Relaxed structures: InGaP2

Hydrostatic pressure was applied to InGaP2. The atoms and the lattice relaxed at each pressure.

InGaP2 (P3m1), relaxed in PBEsol (VASP):
{"group": "P3m1", "cell": {"a": 3.986, "c": 6.594}, "sites": [["Ga", "1a", 0, 0, 0.0004], ["In", "1b", "1/3", "2/3", 0.503], ["P", "1a", 0, 0, 0.3577], ["P", "1b", "1/3", "2/3", 0.8889]]}

InGaP2 (P3m1), relaxed in LDA (GPAW):
{"group": "P3m1", "cell": {"a": 3.964, "c": 6.553}, "sites": [["Ga", "1a", 0, 0, 0.0002], ["In", "1b", "1/3", "2/3", 0.5027], ["P", "1a", 0, 0, 0.3598], ["P", "1b", "1/3", "2/3", 0.8873]]}

InGaP2 (P3m1), at 0.5 GPa, relaxed in PBEsol (VASP):
{"group": "P3m1", "cell": {"a": 3.976, "c": 6.581}, "sites": [["Ga", "1a", 0, 0, 0.0003], ["In", "1b", "1/3", "2/3", 0.5032], ["P", "1a", 0, 0, 0.3576], ["P", "1b", "1/3", "2/3", 0.8889]]}

InGaP2 (P3m1), at 0.5 GPa, relaxed in LDA (GPAW):
{"group": "P3m1", "cell": {"a": 3.955, "c": 6.54}, "sites": [["Ga", "1a", 0, 0, 0.0002], ["In", "1b", "1/3", "2/3", 0.5029], ["P", "1a", 0, 0, 0.3597], ["P", "1b", "1/3", "2/3", 0.8873]]}

InGaP2 (P3m1), at 1 GPa, relaxed in PBEsol (VASP):
{"group": "P3m1", "cell": {"a": 3.967, "c": 6.569}, "sites": [["Ga", "1a", 0, 0, 0.0002], ["In", "1b", "1/3", "2/3", 0.5034], ["P", "1a", 0, 0, 0.3574], ["P", "1b", "1/3", "2/3", 0.889]]}

InGaP2 (P3m1), at 1 GPa, relaxed in LDA (GPAW):
{"group": "P3m1", "cell": {"a": 3.947, "c": 6.529}, "sites": [["Ga", "1a", 0, 0, 0.0001], ["In", "1b", "1/3", "2/3", 0.5031], ["P", "1a", 0, 0, 0.3595], ["P", "1b", "1/3", "2/3", 0.8873]]}

InGaP2 (P3m1), at 1.5 GPa, relaxed in PBEsol (VASP):
{"group": "P3m1", "cell": {"a": 3.958, "c": 6.557}, "sites": [["Ga", "1a", 0, 0, 0.0001], ["In", "1b", "1/3", "2/3", 0.5036], ["P", "1a", 0, 0, 0.3573], ["P", "1b", "1/3", "2/3", 0.889]]}

InGaP2 (P3m1), at 1.5 GPa, relaxed in LDA (GPAW):
{"group": "P3m1", "cell": {"a": 3.938, "c": 6.517}, "sites": [["Ga", "1a", 0, 0, 0], ["In", "1b", "1/3", "2/3", 0.5032], ["P", "1a", 0, 0, 0.3594], ["P", "1b", "1/3", "2/3", 0.8873]]}
